Relaxed structures: Al2Cu

In Al2Cu, every Cu atom was replaced by Co or Pt. Each began in the structure of Al2Cu, and the atoms and the lattice relaxed within its symmetry.

Al2Cu (I4/mcm), relaxed in optB86b-vdW (VASP):
{"group": "I4/mcm", "cell": {"a": 6.03, "c": 4.864}, "sites": [["Al", "8h", 0.1586, 0.3414, 0.5], ["Cu", "4a", 0, 0, 0.25]]}

Al2Co (P4/mmm), relaxed in optB86b-vdW (VASP):
{"group": "P4/mmm", "cell": {"a": 4.09, "c": 2.645}, "sites": [["Al", "2f", 0, 0.5, 0], ["Co", "1b", 0, 0, 0.5]]}

Al2Pt (I4/mcm), relaxed in r2SCAN (VASP):
{"group": "I4/mcm", "cell": {"a": 6.039, "c": 5.277}, "sites": [["Al", "8h", 0.1608, 0.3392, 0], ["Pt", "4a", 0, 0, 0.25]]}

Al2Pt (I4/mcm), relaxed in PBEsol (GPAW):
{"group": "I4/mcm", "cell": {"a": 6.054, "c": 5.265}, "sites": [["Al", "8h", 0.1598, 0.3402, 0], ["Pt", "4a", 0, 0, 0.25]]}

Al2Pt (I4/mcm), relaxed in optB86b-vdW (VASP):
{"group": "I4/mcm", "cell": {"a": 6.063, "c": 5.308}, "sites": [["Al", "8h", 0.1587, 0.3413, 0], ["Pt", "4a", 0, 0, 0.25]]}

Al2Pt (I4/mcm), held on the lattice of Al2Cu, relaxed in r2SCAN (VASP):
{"group": "I4/mcm", "cell": {"a": 5.987, "c": 4.813}, "sites": [["Al", "8h", 0.1549, 0.3451, 0.5], ["Pt", "4a", 0, 0, 0.25]]}

Al2Pt (I4/mcm), held on the lattice of Al2Cu, relaxed in PBEsol (GPAW):
{"group": "I4/mcm", "cell": {"a": 6.002, "c": 4.839}, "sites": [["Al", "8h", 0.1548, 0.3452, 0.5], ["Pt", "4a", 0, 0, 0.25]]}

Al2Pt (I4/mcm), held on the lattice of Al2Cu, relaxed in optB86b-vdW (VASP):
{"group": "I4/mcm", "cell": {"a": 6.031, "c": 4.863}, "sites": [["Al", "8h", 0.1542, 0.3458, 0.5], ["Pt", "4a", 0, 0, 0.25]]}

Al2Pt (I4/mcm), held on the lattice of Al2Cu, relaxed in LDA (SIESTA):
{"group": "I4/mcm", "cell": {"a": 5.937, "c": 4.793}, "sites": [["Al", "8h", 0.1541, 0.3459, 0.5], ["Pt", "4a", 0, 0, 0.25]]}
